Relaxed structures: Hg2ZnTe3

Films of Hg2ZnTe3 with (010) faces were cut to different thicknesses. Each has the bulk's composition, and bare surfaces. Indices refer to the conventional cell of the ordered crystal (Imm2). On the cubic axes of the simpler crystal in which Zn and Hg aren't told apart, (010) is of the type {110}. The in-plane lattice was held at the bulk's, and all atoms relaxed.

The (010) surface of Hg2ZnTe3 (Imm2), 6.9 Å film, relaxed in PBE (VASP):
6
Lattice="4.5894 0 0 0 6.5054 0 0 0 17.4924" pbc="T T F"
Te 2.295 4.787 6.376
Hg 0 6.265 7.005
Te 0 2.003 8.746
Zn 2.295 3.541 8.746
Hg 0 6.265 10.487
Te 2.295 4.787 11.116

The (010) surface of Hg2ZnTe3 (Imm2), 13.8 Å film, relaxed in PBE (VASP):
12
Lattice="4.5894 0 0 0 6.5054 0 0 0 24.3729" pbc="T T F"
Te 2.295 4.75 6.35
Hg 0 6.171 7.114
Zn 2.295 3.366 8.609
Te 0 1.901 8.814
Te 2.295 4.869 10.874
Hg 0 0.086 11.097
Hg 2.295 3.338 13.276
Te 0 1.617 13.498
Te 2.295 5.153 15.559
Zn 0 0.114 15.764
Hg 2.295 2.918 17.259
Te 0 1.497 18.023

The (010) surface of Hg2ZnTe3 (Imm2), 20.6 Å film, relaxed in PBE (VASP):
18
Lattice="4.5894 0 0 0 6.5054 0 0 0 31.2534" pbc="T T F"
Te 2.295 4.719 6.358
Hg 0 6.145 7.104
Zn 2.295 3.35 8.629
Te 0 1.879 8.798
Te 2.295 4.83 10.903
Hg 0 0.047 11.051
Te 0 1.598 13.45
Hg 2.295 3.325 13.351
Zn 0 0.044 15.627
Te 2.295 5.093 15.627
Te 0 1.598 17.804
Hg 2.295 3.325 17.902
Hg 0 0.047 20.202
Te 2.295 4.83 20.35
Te 0 1.879 22.455
Zn 2.295 3.35 22.625
Hg 0 6.145 24.149
Te 2.295 4.719 24.895
